Computed properties of MgNiO2 (P-3m1)

This crystal was derived from FeNiO2 (P3m1; itself made from NiO by substitution) by replacing Fe by Mg, then rearranging the Mg and Ni atoms into a pattern of space group P-3m1.

Method
Structure relaxed by PBE in the program VASP. Also run on that structure: local-orbital PBEsol+U (SIESTA; U = 4.5 eV on Ni 3d). Relaxed separately: the machine-learned potential MACE-MPA-0.

Computing times, on virtual CPUs of a shared server
Method | k-points | One run
PBE (VASP) | 11×11×2 | not given
PBEsol+U (SIESTA) | 11×11×2 | 3 min on 4 CPUs
MACE-MPA-0 | n/a | 2.1 s on 1 CPU
One run is the wall time to compute the 12-atom cell from scratch, at fixed geometry with those k-points, plus any analysis of its bands, orbitals and charges, which differs between methods.

The spins were started parallel, and another order may lie lower.

Structure
The crystal is trigonal (P-3m1). Its primitive cell in extended XYZ format, in Å:
12
Lattice="-2.9937 -0.0093 -0.0264 1.5049 -2.588 0.0133 -0.1277 0.0004 14.4801" pbc="T T T"
O -1.505 -0.869 1.175
O -0.032 0 3.641
O -0.048 -1.728 6.06
O -1.569 -0.869 8.46
O -0.096 0 10.835
O -0.111 -1.728 13.248
Mg -0.127 0 14.438
Mg -1.537 -0.869 4.857
Mg -0.016 -1.728 2.414
Ni -1.6 -0.869 12.019
Ni -0.064 0 7.276
Ni -0.08 -1.728 9.654

Properties
Property | Method and value
Band gap (eV) | PBE gives 0.00, PBEsol+U gives 2.18
Formation energy (eV/atom) | PBE gives −1.621
Spin moment per atom (μB) | PBE gives 0.33, PBEsol+U gives 0.50
Volume per atom (Å³) | PBE gives 9.37, MACE-MPA-0 gives 9.68

It has no band gap in PBE. In Quantum ESPRESSO, PBE converged to another spin state. mBJ in the program VASP has no result, as it failed a test of convergence.

Stability
At 0 K, MACE-MPA-0 finds no imaginary vibration in a supercell of 48 atoms. In PBE another ordering, of space group R-3m, lies 53 meV/atom lower.